Monoclinic RuPdCo2Ge4 from first principles

RuPdCo2Ge4 was built from PtPdNi2Ge4 (Pm; itself made from NiGe by substitution) by replacing Ni by Co, then replacing Pt by Ru.

Method
We optimised the atoms and lattice with plane-wave PBE in VASP, keeping the symmetry. For comparison we relaxed it with the machine-learned potential PET-OMat-S.

Computing times, on virtual CPUs of a shared server
Method | k-points | One run
PBE (VASP) | 7×10×6 | 3.9 min on 12 CPUs
PET-OMat-S | n/a | under 1 s on 1 CPU
One run is the wall time to compute the 8-atom cell from scratch, at fixed geometry with those k-points, plus any analysis of its bands, orbitals and charges, which differs between methods.

The density of states is a broadened average over interpolated bands, and can be 20% or more from the value at the Fermi level itself. The spins were started parallel, and another order may lie lower.

Structure
The crystal is monoclinic (Pm). Its primitive cell in POSCAR format:
RuPdCo2Ge4
1.0
-0.0179 0 -5.7337
0 3.185 0
6.3872 0 0.0142
Co Ge Pd Ru
2 4 1 1
Direct
0.497 0.5 0.2986
0.9994 0 0.8044
0.6882 0 0.0704
0.2965 0.5 0.9398
0.1967 0 0.4333
0.823 0.5 0.5616
0.506 0 0.6961
0.9933 0.5 0.1958

Stability
At 0 K, PET-OMat-S finds no imaginary vibration in a supercell of 16 atoms.

Properties
Formation energy (eV/atom): PBE gives −0.243, PET-OMat-S gives −0.241
Spin moment per atom (μB): PBE gives 0.13
Volume per atom (Å³): PBE gives 14.58, PET-OMat-S gives 14.61
Bulk modulus (GPa): PET-OMat-S gives 148
Density of states at E_F (states/eV per atom): PBE gives 0.40

It has no band gap in PBE, and the states at the Fermi level are mainly Co d.